Crystal record: MgZn4Cd3S2Se2Te4 (P1)

This crystal was modelled from Zn4SSeTe2 (I-4; itself made from ZnSe by substitution) by making a 2 + 2 superlattice of Zn and Cd (001) planes, then replacing 25% of the Cd by Mg in an ordered pattern.

How was it computed?
The geometry is from HSE06 (VASP, 450 eV cutoff). Values from r2SCAN (VASP) follow a separate relaxation.

Computing times, on virtual CPUs of a shared Intel Xeon server
Method | k-points | One run
HSE06 (VASP) | 2×2×1 | 4.9 min on 4 CPUs
r2SCAN (VASP) | 4×4×2 | 4.3 min on 8 CPUs
MN15 (VASP) | 3×3×1 | 3.4 min on 16 CPUs
One run is the wall time to compute the 16-atom cell from scratch, at fixed geometry with those k-points, plus any analysis of its bands, orbitals and charges, which differs between methods. Semilocal runs correct the energies, forces and stresses of HSE06 (VASP) for a coarse k-mesh, and a single run's time leaves them out.

Spin-orbit coupling is left out of the properties listed below, though the crystal holds Te. The formation energy's elemental references include the S8 molecule. The HSE06 k-mesh is coarse, which can put its gap about 0.1 eV off.

Where are the atoms?
The crystal is triclinic (P1). Its primitive cell in POSCAR format:
MgZn4Cd3S2Se2Te4
1.0
6.0241 -0.0011 -0.0048
-0.0011 6.0258 0.0014
-0.0097 0.0028 12.1509
S Mg Zn Cd Se Te
2 1 4 3 2 4
Direct
0.5046 0.0038 0.2315
0.9997 0.5013 0.7707
0.7415 0.2104 0.3608
0.2404 0.719 0.882
0.7598 0.2822 0.8821
0.282 0.2432 0.12
0.7201 0.7593 0.1198
0.2559 0.7781 0.3632
0.7777 0.745 0.6361
0.2214 0.2596 0.6358
0.5003 0.5013 0.0008
0.9941 0.0062 0.4968
0.0012 0.0006 0.0011
0.5066 0.494 0.4964
0.9956 0.4951 0.2337
0.4991 0.0009 0.7692

What does the calculation predict?
Band gap (eV): HSE06 gives 2.09, r2SCAN gives 1.66
Formation energy (eV/atom): HSE06 gives −0.756, r2SCAN gives −0.750
Volume per atom (Å³): HSE06 gives 27.57, r2SCAN gives 27.35

In HSE06 the gap is direct in this ordered cell; the conduction edge is mainly Zn s, Te s and Cd s. MN15 typically makes a semiconductor's gap 1.1 eV too wide. The hybrid MN15 in the program VASP disagrees on the band gap, giving 3.01 eV. vdW-DF2 typically makes a semiconductor's gap 1.0 eV too narrow. VdW-DF2 in the program VASP disagrees on the band gap, giving 0.93 eV.

What is known of its stability?
At 0 K, the machine-learned potential MACE-MPA-0+D3(BJ) finds no imaginary vibration in a supercell of 64 atoms.